WZr3Si4 (Pm)

This crystal was modelled from WTi3Si4 (Pm; itself made from TiSi by substitution) by replacing Ti by Zr.

How was it computed?
We optimised the atoms and lattice with plane-wave PBE in GPAW, keeping the symmetry. We then ran r2SCAN (VASP) on the result. For comparison we relaxed it with the machine-learned potential PET-MAD-S 1.6.

Computing times, on virtual CPUs of a shared server
Method | k-points | One run
PBE (GPAW) | 8×11×6 | 3.2 min on 8 CPUs
r2SCAN (VASP) | 8×11×6 | not given
PET-MAD-S 1.6 | n/a | under 1 s on 1 CPU
One run is the wall time to compute the 8-atom cell from scratch, at fixed geometry with those k-points, plus any analysis of its bands, orbitals and charges, which differs between methods.

The density of states is a broadened average over interpolated bands, and can be 20% or more from the value at the Fermi level itself.

Where are the atoms?
The crystal is monoclinic (Pm). Its primitive cell in JSON:
{"lattice_angstrom": [[5.1953, 0.0, -0.058], [0.0, 3.8035, 0.0], [-0.0752, 0.0, 6.7767]], "species": ["Si", "Si", "Si", "Si", "Zr", "Zr", "Zr", "W"], "fractional": [[0.8548, 0.5, 0.5303], [0.1397, 0.0, 0.4522], [0.3682, 0.0, 0.9633], [0.6392, 0.5, 0.0559], [0.3717, 0.5, 0.6747], [0.874, 0.0, 0.8224], [0.1307, 0.5, 0.1768], [0.6218, 0.0, 0.3244]]}

What does the calculation predict?
Property | PBE | PET-MAD-S 1.6 | r2SCAN
Formation energy (eV/atom) | −0.658 | −0.707 | n/a
Volume per atom (Å³) | 16.74 | 16.48 | n/a
Bulk modulus (GPa) | n/a | 158 | n/a
Density of states at E_F (states/eV per atom) | 0.53 | n/a | 0.47

It has no band gap in PBE, and the states at the Fermi level are mainly Zr d and W d.

What is known of its stability?
At 0 K, PET-MAD-S 1.6 finds it unstable, with imaginary vibration in a supercell of 64 atoms (down to 72i cm⁻¹).